Magnetic moments of ZrTiMn4 (P-3m1)

The starting structure is Materials Project mp-1215230.

VASP relaxed the atoms and the lattice in PBE, with PBE PAW potentials (Ti_pv, Mn_pv, Zr_sv), a 520 eV cutoff, Gaussian smearing of 0.1 eV and 6×6×3 k-points along the computed cell's own vectors. The spins are collinear and spin–orbit coupling is left out, so no moment has an orbital part. An atom's moment is the part within a sphere round it, so the atoms' moments needn't add up to the cell's. In a test, such moments on V to Ni lay typically 0.2 to 0.4 μB from measured ordered moments. In a test, a search of spin orders like the one below ended with antiparallel spins for three in four known antiferromagnets, and with parallel ones for seven in eight ferromagnets.

Computing times, on virtual CPUs of a shared Intel Xeon server
Method | k-points | Work | Runs | Total CPU time
PBE (VASP) | 6×6×3 | 1 cell of 12 atoms, relaxed | 7 | 9 h
A total includes any relaxation, mostly from another method's geometry, and further runs for band edges, spin states, other properties or references, whose cells and meshes can differ.

The PBE formation energy is against the pure elements, each relaxed by the same method, and has no fitted corrections. In a test on known compounds, such values lay typically 0.05 eV per atom from measured enthalpies, and over 0.18 in one case of ten. It doesn't show whether the crystal is stable against other compounds.

The crystal is trigonal, P-3m1 (No. 164), with a = 4.825 Å, c = 8.040 Å. These and the sites are of the conventional cell, and the computed one has 12 atoms.

Element | Site | Position | Spin moment in PBE (μB)
Ti | 2d | 1/3, 2/3, 0.0581 | −0.14
Mn | 6i | 0.3421, 0.1711, 0.2412 | 0.43
Mn | 1b | 0, 0, 1/2 | 1.31
Mn | 1a | 0, 0, 0 | 0.79
Zr | 2d | 1/3, 2/3, 0.4306 | −0.11

Net spin moment of the 12-atom cell: PBE gives 4.03 μB
Formation energy: PBE gives −0.208 eV/atom
Volume: PBE gives 13.51 Å³ per atom

In PBE the state given has parallel spins, and no gap or one of under 0.1 eV. Its spins started with sizes of 4 μB on Mn. The crystal was first relaxed from a start with parallel spins, and two other patterns of signs were then tried at that geometry. The first state is the one given. The nearest other had no atom with a moment of 0.1 μB or more, with a net moment of 0.00 μB for this cell, and lay 6 meV per atom of Mn above it. So small a difference leaves the true order open. The relaxation kept the symmetry of the atoms and their starting spins. Any distortions of under 0.02 Å were then averaged out.